Relaxed structures: Sc2InGaO6

In Sc2InGaO6, one Ga atom in 4 was replaced by Ge or Cd. All runs used one cell of 40 atoms, in which the atoms and the lattice relaxed.

Ge substituting for Ga in Sc2InGaO6 (R3), 1 in 4, relaxed in PBEsol (VASP):
{"group": "R3", "cell": {"a": 10.627, "c": 14.049}, "sites": [["Ga", "9b", 0.0005, 0.5001, 0.3543], ["Ge", "3a", 0, 0, 0.3535], ["In", "3a", 0, 0, 0.6404], ["In", "9b", 0.0025, 0.5013, 0.6402], ["O", "9b", 0.0049, 0.8222, 0.0846], ["O", "9b", 0.0065, 0.3234, 0.0838], ["O", "9b", 0.0069, 0.1487, 0.2505], ["O", "9b", 0.0097, 0.6492, 0.2528], ["O", "9b", 0.0118, 0.851, 0.7516], ["O", "9b", 0.0179, 0.1938, 0.5851], ["O", "9b", 0.1745, 0.6829, 0.0851], ["O", "9b", 0.1776, 0.4825, 0.5856], ["Sc", "3a", 0, 0, 0.1395], ["Sc", "3a", 0, 0, 0.8543], ["Sc", "9b", 0.1665, 0.8328, 0.1879], ["Sc", "9b", 0.1675, 0.3351, 0.4758]]}

Cd substituting for Ga in Sc2InGaO6 (R3), 1 in 4, spin-polarized, relaxed in PBEsol (VASP):
{"group": "R3", "cell": {"a": 10.677, "c": 14.134}, "sites": [["Cd", "3a", 0, 0, 0.3588], ["Ga", "9b", 0.0008, 0.5005, 0.3549], ["In", "3a", 0, 0, 0.6418], ["In", "9b", 0.0056, 0.5035, 0.6416], ["O", "9b", 0.0035, 0.8234, 0.0838], ["O", "9b", 0.0063, 0.3246, 0.0826], ["O", "9b", 0.0091, 0.6475, 0.2543], ["O", "9b", 0.0133, 0.8527, 0.7522], ["O", "9b", 0.0171, 0.1916, 0.5836], ["O", "9b", 0.1524, 0.0011, 0.243], ["O", "9b", 0.1564, 0.6838, 0.0869], ["O", "9b", 0.1781, 0.4831, 0.5859], ["Sc", "3a", 0, 0, 0.1411], ["Sc", "3a", 0, 0, 0.855], ["Sc", "9b", 0.1644, 0.831, 0.1888], ["Sc", "9b", 0.1682, 0.3374, 0.4769]]}
